Relaxed structures: NiFe

In NiFe, every Fe atom was replaced by Mn, Mo or Ru. Each began in the structure of NiFe, and the atoms and the lattice relaxed within its symmetry.

NiMo (P4/mmm), held on the lattice of NiFe, spin-polarized, relaxed in PBEsol (GPAW):
{"group": "P4/mmm", "cell": {"a": 2.482, "c": 3.532}, "sites": [["Mo", "1a", 0, 0, 0], ["Ni", "1d", 0.5, 0.5, 0.5]]}
